Monoclinic Sr6SSe3Te2 from first principles

Sr6SSe3Te2 was built from Ba6SSe3Te2 (C2/m) by replacing Ba by Sr.

Method
The geometry is from r2SCAN (our DFT code, 500 eV cutoff) under symmetry constraints. Single-point runs followed with the hybrid HSE06 (our DFT code).

Computing times, on virtual CPUs of a shared AMD EPYC server
Method | k-points | One run
r2SCAN (our DFT code) | 6×3×6 | 2.4 min on 1 CPU
r2SCAN+rVV10 (our DFT code) | 6×3×6 | 61 s on 4 CPUs
MS-PBEl (VASP) | 6×3×6 | not given
PBE0+SOC (our DFT code) | 3×2×3 | 2.9 min on 6 CPUs
HSE06 (our DFT code) | 4×2×4 | 2 min on 2 CPUs
One run is the wall time to compute the 12-atom cell from scratch, at fixed geometry with those k-points, plus any analysis of its bands, orbitals and charges, which differs between methods. Semilocal runs correct the energies, forces and stresses of HSE06 (our DFT code) for a coarse k-mesh, and a single run's time leaves them out.

Spin-orbit coupling is left out of the properties listed below, though the crystal holds Te. The formation energy's elemental references include the S8 molecule. For the thermal conductivity, force constants were fitted to randomly displaced supercells, with k-meshes of their own, for the phonons' Boltzmann equation with three-phonon, four-phonon and isotope scattering. The crystal is perfect, ordered and at its 0 K volume, and conduction and scattering by electrons are left out. With r2SCAN or PBEsol, half of about 90 measured crystals came within a fifth and nine in ten within a factor of 2, not counting the softest and most anharmonic, for which no value is given. Heat that tunnels between modes is added, by Wigner's formula. A random alloy can conduct several times less than an ordered one, and tens of times less if its masses differ widely. A learned potential lacks long-range dipole forces, and is typically 10 to 25% from DFT. The HSE06 k-mesh is coarse, which can put its gap about 0.05 eV off.

Structure
data_Sr6SSe3Te2
_symmetry_space_group_name_H-M 'C2/m'
_symmetry_Int_Tables_number 12
_cell_length_a 19.686
_cell_length_b 4.509
_cell_length_c 9.05
_cell_angle_alpha 90
_cell_angle_beta 103.27
_cell_angle_gamma 90
loop_
_atom_site_label
_atom_site_fract_x
_atom_site_fract_y
_atom_site_fract_z
S1 0 0 0.5
Se1 0 0 0
Se2 0.3335 0 0.6641
Te1 0.3333 0 0.1677
Sr1 0.1615 0 0.093
Sr2 0.1627 0 0.5706
Sr3 0.503 0 0.2599

Properties
Method | Band gap (eV) | Formation energy (eV/atom) | Volume per atom (Å³) | Mean lattice thermal conductivity at 300 K (W/(m K))
r2SCAN | 2.29 | −2.254 | 32.58 | 3.97
HSE06 | 2.67 | n/a | n/a | n/a

In r2SCAN the gap is indirect; the valence edge is mainly Te p and Se p; the conduction edge is mainly Sr d.

Stability
At 0 K, r2SCAN finds no imaginary vibration at the zone centre.